Relaxed structures: Mg2Cd2HgTe5

Hydrostatic pressure was applied to Mg2Cd2HgTe5. The atoms and the lattice relaxed at each pressure.

Mg2Cd2HgTe5 (R3m), relaxed in LDA (VASP):
{"group": "R3m", "cell": {"a": 4.543, "c": 55.313}, "sites": [["Cd", "3a", 0, 0, 0.1997], ["Cd", "3a", 0, 0, 0.3999], ["Hg", "3a", 0, 0, 0.6002], ["Mg", "3a", 0, 0, 0.0006], ["Mg", "3a", 0, 0, 0.8002], ["Te", "3a", 0, 0, 0.1493], ["Te", "3a", 0, 0, 0.3496], ["Te", "3a", 0, 0, 0.5497], ["Te", "3a", 0, 0, 0.7502], ["Te", "3a", 0, 0, 0.9506]]}

Mg2Cd2HgTe5 (R3m), relaxed in r2SCAN+rVV10+SOC (our DFT code):
{"group": "R3m", "cell": {"a": 4.592, "c": 55.967}, "sites": [["Cd", "3a", 0, 0, 0.1998], ["Cd", "3a", 0, 0, 0.3998], ["Hg", "3a", 0, 0, 0.6003], ["Mg", "3a", 0, 0, 0.0005], ["Mg", "3a", 0, 0, 0.8002], ["Te", "3a", 0, 0, 0.1492], ["Te", "3a", 0, 0, 0.3493], ["Te", "3a", 0, 0, 0.55], ["Te", "3a", 0, 0, 0.7504], ["Te", "3a", 0, 0, 0.9506]]}

Mg2Cd2HgTe5 (R3m), at 1.5 GPa, relaxed in HSE06 (our DFT code):
{"group": "R3m", "cell": {"a": 4.566, "c": 55.638}, "sites": [["Cd", "3a", 0, 0, 0.1996], ["Cd", "3a", 0, 0, 0.3998], ["Hg", "3a", 0, 0, 0.6004], ["Mg", "3a", 0, 0, 0.0006], ["Mg", "3a", 0, 0, 0.8002], ["Te", "3a", 0, 0, 0.1489], ["Te", "3a", 0, 0, 0.3493], ["Te", "3a", 0, 0, 0.5499], ["Te", "3a", 0, 0, 0.7505], ["Te", "3a", 0, 0, 0.9509]]}

Mg2Cd2HgTe5 (R3m), at 1.5 GPa, relaxed in PBEsol (our DFT code):
{"group": "R3m", "cell": {"a": 4.535, "c": 55.15}, "sites": [["Cd", "3a", 0, 0, 0.1996], ["Cd", "3a", 0, 0, 0.3999], ["Hg", "3a", 0, 0, 0.6002], ["Mg", "3a", 0, 0, 0.0007], ["Mg", "3a", 0, 0, 0.8002], ["Te", "3a", 0, 0, 0.1491], ["Te", "3a", 0, 0, 0.3495], ["Te", "3a", 0, 0, 0.5498], ["Te", "3a", 0, 0, 0.7503], ["Te", "3a", 0, 0, 0.9507]]}

Mg2Cd2HgTe5 (R3m), at 1.5 GPa, relaxed in r2SCAN (our DFT code):
{"group": "R3m", "cell": {"a": 4.568, "c": 55.63}, "sites": [["Cd", "3a", 0, 0, 0.6002], ["Cd", "3a", 0, 0, 0.8005], ["Hg", "3a", 0, 0, 0.3997], ["Mg", "3a", 0, 0, 0.1998], ["Mg", "3a", 0, 0, 0.9993], ["Te", "3a", 0, 0, 0.049], ["Te", "3a", 0, 0, 0.2495], ["Te", "3a", 0, 0, 0.4502], ["Te", "3a", 0, 0, 0.6507], ["Te", "3a", 0, 0, 0.8511]]}

Mg2Cd2HgTe5 (R3m), at 1.5 GPa, relaxed in LDA (VASP):
{"group": "R3m", "cell": {"a": 4.497, "c": 54.667}, "sites": [["Cd", "3a", 0, 0, 0.1996], ["Cd", "3a", 0, 0, 0.3999], ["Hg", "3a", 0, 0, 0.6002], ["Mg", "3a", 0, 0, 0.0008], ["Mg", "3a", 0, 0, 0.8002], ["Te", "3a", 0, 0, 0.1491], ["Te", "3a", 0, 0, 0.3495], ["Te", "3a", 0, 0, 0.5497], ["Te", "3a", 0, 0, 0.7503], ["Te", "3a", 0, 0, 0.9508]]}

Mg2Cd2HgTe5 (R3m), at 1.5 GPa, relaxed in r2SCAN+rVV10+SOC (our DFT code):
{"group": "R3m", "cell": {"a": 4.542, "c": 55.295}, "sites": [["Cd", "3a", 0, 0, 0.6003], ["Cd", "3a", 0, 0, 0.8003], ["Hg", "3a", 0, 0, 0.3996], ["Mg", "3a", 0, 0, 0.1997], ["Mg", "3a", 0, 0, 0.9994], ["Te", "3a", 0, 0, 0.0492], ["Te", "3a", 0, 0, 0.2496], ["Te", "3a", 0, 0, 0.45], ["Te", "3a", 0, 0, 0.6508], ["Te", "3a", 0, 0, 0.851]]}

Mg2Cd2HgTe5 (R3m), at 3 GPa, relaxed in HSE06 (our DFT code):
{"group": "R3m", "cell": {"a": 4.521, "c": 55.02}, "sites": [["Cd", "3a", 0, 0, 0.1995], ["Cd", "3a", 0, 0, 0.3998], ["Hg", "3a", 0, 0, 0.6004], ["Mg", "3a", 0, 0, 0.0007], ["Mg", "3a", 0, 0, 0.8002], ["Te", "3a", 0, 0, 0.1488], ["Te", "3a", 0, 0, 0.3492], ["Te", "3a", 0, 0, 0.5499], ["Te", "3a", 0, 0, 0.7505], ["Te", "3a", 0, 0, 0.951]]}

Mg2Cd2HgTe5 (R3m), at 3 GPa, relaxed in PBEsol (our DFT code):
{"group": "R3m", "cell": {"a": 4.491, "c": 54.517}, "sites": [["Cd", "3a", 0, 0, 0.1996], ["Cd", "3a", 0, 0, 0.3999], ["Hg", "3a", 0, 0, 0.6003], ["Mg", "3a", 0, 0, 0.0008], ["Mg", "3a", 0, 0, 0.8003], ["Te", "3a", 0, 0, 0.1489], ["Te", "3a", 0, 0, 0.3493], ["Te", "3a", 0, 0, 0.5497], ["Te", "3a", 0, 0, 0.7503], ["Te", "3a", 0, 0, 0.9509]]}

Mg2Cd2HgTe5 (R3m), at 3 GPa, relaxed in r2SCAN (our DFT code):
{"group": "R3m", "cell": {"a": 4.523, "c": 55.017}, "sites": [["Cd", "3a", 0, 0, 0.1994], ["Cd", "3a", 0, 0, 0.3998], ["Hg", "3a", 0, 0, 0.6003], ["Mg", "3a", 0, 0, 0.0009], ["Mg", "3a", 0, 0, 0.8003], ["Te", "3a", 0, 0, 0.1487], ["Te", "3a", 0, 0, 0.3492], ["Te", "3a", 0, 0, 0.5498], ["Te", "3a", 0, 0, 0.7505], ["Te", "3a", 0, 0, 0.9511]]}

Mg2Cd2HgTe5 (R3m), at 3 GPa, relaxed in LDA (VASP):
{"group": "R3m", "cell": {"a": 4.458, "c": 54.085}, "sites": [["Cd", "3a", 0, 0, 0.1995], ["Cd", "3a", 0, 0, 0.3999], ["Hg", "3a", 0, 0, 0.6003], ["Mg", "3a", 0, 0, 0.0009], ["Mg", "3a", 0, 0, 0.8003], ["Te", "3a", 0, 0, 0.1489], ["Te", "3a", 0, 0, 0.3493], ["Te", "3a", 0, 0, 0.5496], ["Te", "3a", 0, 0, 0.7503], ["Te", "3a", 0, 0, 0.9509]]}

Mg2Cd2HgTe5 (R3m), at 3 GPa, relaxed in r2SCAN+rVV10+SOC (our DFT code):
{"group": "R3m", "cell": {"a": 4.5, "c": 54.701}, "sites": [["Cd", "3a", 0, 0, 0.1996], ["Cd", "3a", 0, 0, 0.3997], ["Hg", "3a", 0, 0, 0.6004], ["Mg", "3a", 0, 0, 0.0007], ["Mg", "3a", 0, 0, 0.8003], ["Te", "3a", 0, 0, 0.1488], ["Te", "3a", 0, 0, 0.3491], ["Te", "3a", 0, 0, 0.55], ["Te", "3a", 0, 0, 0.7505], ["Te", "3a", 0, 0, 0.9509]]}

Mg2Cd2HgTe5 (R3m), at 4.5 GPa, relaxed in HSE06 (our DFT code):
{"group": "R3m", "cell": {"a": 4.481, "c": 54.463}, "sites": [["Cd", "3a", 0, 0, 0.6002], ["Cd", "3a", 0, 0, 0.8006], ["Hg", "3a", 0, 0, 0.3995], ["Mg", "3a", 0, 0, 0.1997], ["Mg", "3a", 0, 0, 0.9991], ["Te", "3a", 0, 0, 0.0489], ["Te", "3a", 0, 0, 0.2495], ["Te", "3a", 0, 0, 0.4501], ["Te", "3a", 0, 0, 0.6509], ["Te", "3a", 0, 0, 0.8514]]}

Mg2Cd2HgTe5 (R3m), at 4.5 GPa, relaxed in PBEsol (our DFT code):
{"group": "R3m", "cell": {"a": 4.454, "c": 53.945}, "sites": [["Cd", "3a", 0, 0, 0.1995], ["Cd", "3a", 0, 0, 0.3999], ["Hg", "3a", 0, 0, 0.6004], ["Mg", "3a", 0, 0, 0.001], ["Mg", "3a", 0, 0, 0.8003], ["Te", "3a", 0, 0, 0.1487], ["Te", "3a", 0, 0, 0.3492], ["Te", "3a", 0, 0, 0.5496], ["Te", "3a", 0, 0, 0.7503], ["Te", "3a", 0, 0, 0.951]]}

Mg2Cd2HgTe5 (R3m), at 4.5 GPa, relaxed in r2SCAN (our DFT code):
{"group": "R3m", "cell": {"a": 4.484, "c": 54.465}, "sites": [["Cd", "3a", 0, 0, 0.6002], ["Cd", "3a", 0, 0, 0.8006], ["Hg", "3a", 0, 0, 0.3996], ["Mg", "3a", 0, 0, 0.1997], ["Mg", "3a", 0, 0, 0.999], ["Te", "3a", 0, 0, 0.0488], ["Te", "3a", 0, 0, 0.2495], ["Te", "3a", 0, 0, 0.4503], ["Te", "3a", 0, 0, 0.6509], ["Te", "3a", 0, 0, 0.8514]]}

Mg2Cd2HgTe5 (R3m), at 4.5 GPa, relaxed in LDA (VASP):
{"group": "R3m", "cell": {"a": 4.424, "c": 53.546}, "sites": [["Cd", "3a", 0, 0, 0.6001], ["Cd", "3a", 0, 0, 0.8006], ["Hg", "3a", 0, 0, 0.3997], ["Mg", "3a", 0, 0, 0.1996], ["Mg", "3a", 0, 0, 0.9989], ["Te", "3a", 0, 0, 0.0489], ["Te", "3a", 0, 0, 0.2497], ["Te", "3a", 0, 0, 0.4504], ["Te", "3a", 0, 0, 0.6508], ["Te", "3a", 0, 0, 0.8513]]}

Mg2Cd2HgTe5 (R3m), at 4.5 GPa, relaxed in r2SCAN+rVV10+SOC (our DFT code):
{"group": "R3m", "cell": {"a": 4.463, "c": 54.163}, "sites": [["Cd", "3a", 0, 0, 0.6003], ["Cd", "3a", 0, 0, 0.8005], ["Hg", "3a", 0, 0, 0.3995], ["Mg", "3a", 0, 0, 0.1996], ["Mg", "3a", 0, 0, 0.9991], ["Te", "3a", 0, 0, 0.049], ["Te", "3a", 0, 0, 0.2495], ["Te", "3a", 0, 0, 0.4501], ["Te", "3a", 0, 0, 0.651], ["Te", "3a", 0, 0, 0.8513]]}
